KIn6 (Pm-3m)

This crystal was modelled from KB6 (Pm-3m) by replacing B by In.

How was it computed?
r2SCAN: meta-GGA DFT (our DFT code), gave the structure
HSE06: hybrid DFT (our DFT code), relaxed for itself
PBEsol: plane-wave DFT (our DFT code), relaxed for itself
PET-OMAD-S: machine-learned potential, relaxed for itself

Computing times, on virtual CPUs of a shared AMD EPYC server
Method | k-points | One run
r2SCAN (our DFT code) | 7×7×7 | 47 s on 1 CPU
r2SCAN (VASP) | 7×7×7 | not given
PBEsol (our DFT code) | 7×7×7 | 27 s on 1 CPU
r2SCAN+D3(BJ) (GPAW) | 7×7×7 | not given
HSE06 (our DFT code) | 6×6×6 | 37 s on 8 CPUs
PET-OMAD-S | n/a | under 1 s on 1 CPU
One run is the wall time to compute the 7-atom cell from scratch, at fixed geometry with those k-points, plus any analysis of its bands, orbitals and charges, which differs between methods.

A machine-learned potential finds that this structure, once disturbed, distorts and gains at least 211 meV per atom. HSE06 tends to make a metal's bands too wide and its moments too large, so a GGA is often nearer to measurement. The density of states is a broadened average over interpolated bands, and can be 20% or more from the value at the Fermi level itself.

Where are the atoms?
The crystal is cubic (Pm-3m). Its primitive cell in extended XYZ format, in Å:
7
Lattice="6.8894 0 0 0 6.8894 0 0 0 6.8894" pbc="T T T"
In 1.351 3.445 3.445
In 5.538 3.445 3.445
In 3.445 1.351 3.445
In 3.445 5.538 3.445
In 3.445 3.445 1.351
In 3.445 3.445 5.538
K 0 0 0

What does the calculation predict?
Property | Method and value
Formation energy (eV/atom) | r2SCAN gives 0.099, HSE06 gives 0.157, PBEsol gives 0.226, PET-OMAD-S gives 0.233
Volume per atom (Å³) | r2SCAN gives 46.71, HSE06 gives 46.84, PBEsol gives 46.12, PET-OMAD-S gives 45.70
Density of states at E_F (states/eV per atom) | r2SCAN gives 0.41, HSE06 gives 0.39, PBEsol gives 0.43
Highest phonon at Γ (cm⁻¹) | HSE06 gives 242, PBEsol gives 239, PET-OMAD-S gives 243

It has no band gap in r2SCAN, and the states at the Fermi level are mainly In p. It has none in HSE06 either.

What is known of its stability?
At 0 K, r2SCAN finds almost no stiffness against one strain. In r2SCAN it is unstable against its elements.